Relaxed structures: CdTe

A uniaxial stress strained CdTe along [111]. Positive strain is tensile. The atoms and the rest of the lattice relaxed, so that the only stress is the imposed one.

CdTe (F-43m), relaxed in revTPSS (VASP):
{"group": "F-43m", "cell": {"a": 6.558}, "sites": [["Cd", "4a", 0, 0, 0], ["Te", "4c", 0.25, 0.25, 0.25]]}

CdTe (F-43m), -1% uniaxial strain along [111], relaxed in PBEsol (VASP):
{"group": "R3m", "cell": {"a": 4.605, "c": 11.134}, "sites": [["Cd", "3a", 0, 0, 0.9991], ["Te", "3a", 0, 0, 0.2509]]}

CdTe (F-43m), -1% uniaxial strain along [111], relaxed in revTPSS (VASP):
{"group": "R3m", "cell": {"a": 4.651, "c": 11.246}, "sites": [["Cd", "3a", 0, 0, 0.9991], ["Te", "3a", 0, 0, 0.2509]]}

CdTe (F-43m), -2% uniaxial strain along [111], relaxed in PBEsol (VASP):
{"group": "R3m", "cell": {"a": 4.619, "c": 11.022}, "sites": [["Cd", "3a", 0, 0, 0.9982], ["Te", "3a", 0, 0, 0.2518]]}

CdTe (F-43m), -2% uniaxial strain along [111], relaxed in revTPSS (VASP):
{"group": "R3m", "cell": {"a": 4.665, "c": 11.132}, "sites": [["Cd", "3a", 0, 0, 0.9982], ["Te", "3a", 0, 0, 0.2518]]}

CdTe (F-43m), -3% uniaxial strain along [111], relaxed in PBEsol (VASP):
{"group": "R3m", "cell": {"a": 4.633, "c": 10.909}, "sites": [["Cd", "3a", 0, 0, 0.0029], ["Te", "3a", 0, 0, 0.7471]]}

CdTe (F-43m), -3% uniaxial strain along [111], relaxed in revTPSS (VASP):
{"group": "R3m", "cell": {"a": 4.679, "c": 11.019}, "sites": [["Cd", "3a", 0, 0, 0.0028], ["Te", "3a", 0, 0, 0.7472]]}

CdTe (F-43m), -3% uniaxial strain along [111], other dimensions held, relaxed in PBEsol (VASP):
{"group": "R3m", "cell": {"a": 4.591, "c": 10.909}, "sites": [["Cd", "3a", 0, 0, 0.0023], ["Te", "3a", 0, 0, 0.7477]]}

CdTe (F-43m), -3% uniaxial strain along [111], other dimensions held, relaxed in revTPSS (VASP):
{"group": "R3m", "cell": {"a": 4.638, "c": 11.019}, "sites": [["Cd", "3a", 0, 0, 0.9977], ["Te", "3a", 0, 0, 0.2523]]}
